Relaxed structures: KFeFCl2

In KFeFCl2, one K atom in 6 was replaced by Cs or Ba. All runs used one cell of 30 atoms, in which the atoms and the lattice relaxed.

KFeFCl2 (P4/mmm), spin-polarized, relaxed in r2SCAN (our DFT code):
{"group": "P4/mmm", "cell": {"a": 5.054, "c": 3.931}, "sites": [["Cl", "2e", 0, 0.5, 0.5], ["F", "1c", 0.5, 0.5, 0], ["Fe", "1d", 0.5, 0.5, 0.5], ["K", "1a", 0, 0, 0]]}

KFeFCl2 (P4/mmm), spin-polarized, relaxed in PBEsol (our DFT code):
{"group": "P4/mmm", "cell": {"a": 4.958, "c": 3.922}, "sites": [["Cl", "2e", 0, 0.5, 0.5], ["F", "1c", 0.5, 0.5, 0], ["Fe", "1d", 0.5, 0.5, 0.5], ["K", "1a", 0, 0, 0]]}

KFeFCl2 (P4/mmm), spin-polarized, relaxed in r2SCAN+rVV10 (our DFT code):
{"group": "P4/mmm", "cell": {"a": 5.017, "c": 3.916}, "sites": [["Cl", "2e", 0, 0.5, 0.5], ["F", "1c", 0.5, 0.5, 0], ["Fe", "1d", 0.5, 0.5, 0.5], ["K", "1a", 0, 0, 0]]}

KFeFCl2 (P4/mmm), spin-polarized, relaxed in WC (SIESTA):
{"group": "P4/mmm", "cell": {"a": 4.965, "c": 3.948}, "sites": [["Cl", "2e", 0, 0.5, 0.5], ["F", "1c", 0.5, 0.5, 0], ["Fe", "1d", 0.5, 0.5, 0.5], ["K", "1a", 0, 0, 0]]}

Cs substituting for K in KFeFCl2 (P4/mmm), 1 in 6, spin-polarized, relaxed in r2SCAN (our DFT code):
{"group": "I4/mmm", "cell": {"a": 7.189, "c": 23.707}, "sites": [["Cl", "8f", 0.25, 0.25, 0.25], ["Cl", "16m", 0.2432, 0.2432, 0.4131], ["Cs", "2a", 0, 0, 0], ["F", "4c", 0, 0.5, 0], ["F", "8g", 0, 0.5, 0.1671], ["Fe", "4d", 0, 0.5, 0.25], ["Fe", "8g", 0, 0.5, 0.084], ["K", "2b", 0, 0, 0.5], ["K", "4e", 0, 0, 0.1671], ["K", "4e", 0, 0, 0.3306]]}

Cs substituting for K in KFeFCl2 (P4/mmm), 1 in 6, spin-polarized, relaxed in PBEsol (our DFT code):
{"group": "I4/mmm", "cell": {"a": 7.047, "c": 23.65}, "sites": [["Cl", "8f", 0.25, 0.25, 0.25], ["Cl", "16m", 0.2434, 0.2434, 0.4133], ["Cs", "2a", 0, 0, 0], ["F", "4c", 0, 0.5, 0], ["F", "8g", 0, 0.5, 0.1671], ["Fe", "4d", 0, 0.5, 0.25], ["Fe", "8g", 0, 0.5, 0.084], ["K", "2b", 0, 0, 0.5], ["K", "4e", 0, 0, 0.167], ["K", "4e", 0, 0, 0.3307]]}

Cs substituting for K in KFeFCl2 (P4/mmm), 1 in 6, spin-polarized, relaxed in r2SCAN+rVV10 (our DFT code):
{"group": "I4/mmm", "cell": {"a": 7.133, "c": 23.618}, "sites": [["Cl", "8f", 0.25, 0.25, 0.25], ["Cl", "16m", 0.2431, 0.2431, 0.4131], ["Cs", "2a", 0, 0, 0], ["F", "4c", 0, 0.5, 0], ["F", "8g", 0, 0.5, 0.1671], ["Fe", "4d", 0, 0.5, 0.25], ["Fe", "8g", 0, 0.5, 0.084], ["K", "2b", 0, 0, 0.5], ["K", "4e", 0, 0, 0.167], ["K", "4e", 0, 0, 0.3305]]}

Ba substituting for K in KFeFCl2 (P4/mmm), 1 in 6, spin-polarized, relaxed in r2SCAN (our DFT code):
{"group": "I4/mmm", "cell": {"a": 7.162, "c": 23.822}, "sites": [["Ba", "2a", 0, 0, 0], ["Cl", "8f", 0.25, 0.25, 0.25], ["Cl", "16m", 0.2467, 0.2467, 0.0828], ["F", "4c", 0, 0.5, 0], ["F", "8g", 0, 0.5, 0.1678], ["Fe", "4d", 0, 0.5, 0.25], ["Fe", "8g", 0, 0.5, 0.0841], ["K", "2b", 0, 0, 0.5], ["K", "4e", 0, 0, 0.1702], ["K", "4e", 0, 0, 0.3331]]}

Ba substituting for K in KFeFCl2 (P4/mmm), 1 in 6, spin-polarized, relaxed in PBEsol (our DFT code):
{"group": "I4/mmm", "cell": {"a": 7.018, "c": 23.726}, "sites": [["Ba", "2a", 0, 0, 0], ["Cl", "8f", 0.25, 0.25, 0.25], ["Cl", "16m", 0.2469, 0.2469, 0.0823], ["F", "4c", 0, 0.5, 0], ["F", "8g", 0, 0.5, 0.1669], ["Fe", "4d", 0, 0.5, 0.25], ["Fe", "8g", 0, 0.5, 0.084], ["K", "2b", 0, 0, 0.5], ["K", "4e", 0, 0, 0.1703], ["K", "4e", 0, 0, 0.3326]]}

Ba substituting for K in KFeFCl2 (P4/mmm), 1 in 6, spin-polarized, relaxed in r2SCAN+rVV10 (our DFT code):
{"group": "I4/mmm", "cell": {"a": 7.105, "c": 23.727}, "sites": [["Ba", "2a", 0, 0, 0], ["Cl", "8f", 0.25, 0.25, 0.25], ["Cl", "16m", 0.2472, 0.2472, 0.0829], ["F", "4c", 0, 0.5, 0], ["F", "8g", 0, 0.5, 0.1677], ["Fe", "4d", 0, 0.5, 0.25], ["Fe", "8g", 0, 0.5, 0.0841], ["K", "2b", 0, 0, 0.5], ["K", "4e", 0, 0, 0.17], ["K", "4e", 0, 0, 0.333]]}

Ba substituting for K in KFeFCl2 (P4/mmm), 1 in 6, spin-polarized, relaxed in WC (SIESTA):
{"group": "I4/mmm", "cell": {"a": 7.022, "c": 23.917}, "sites": [["Ba", "2a", 0, 0, 0], ["Cl", "8f", 0.25, 0.25, 0.25], ["Cl", "16m", 0.2469, 0.2469, 0.0824], ["F", "4c", 0, 0.5, 0], ["F", "8g", 0, 0.5, 0.167], ["Fe", "4d", 0, 0.5, 0.25], ["Fe", "8g", 0, 0.5, 0.0841], ["K", "2b", 0, 0, 0.5], ["K", "4e", 0, 0, 0.17], ["K", "4e", 0, 0, 0.3325]]}
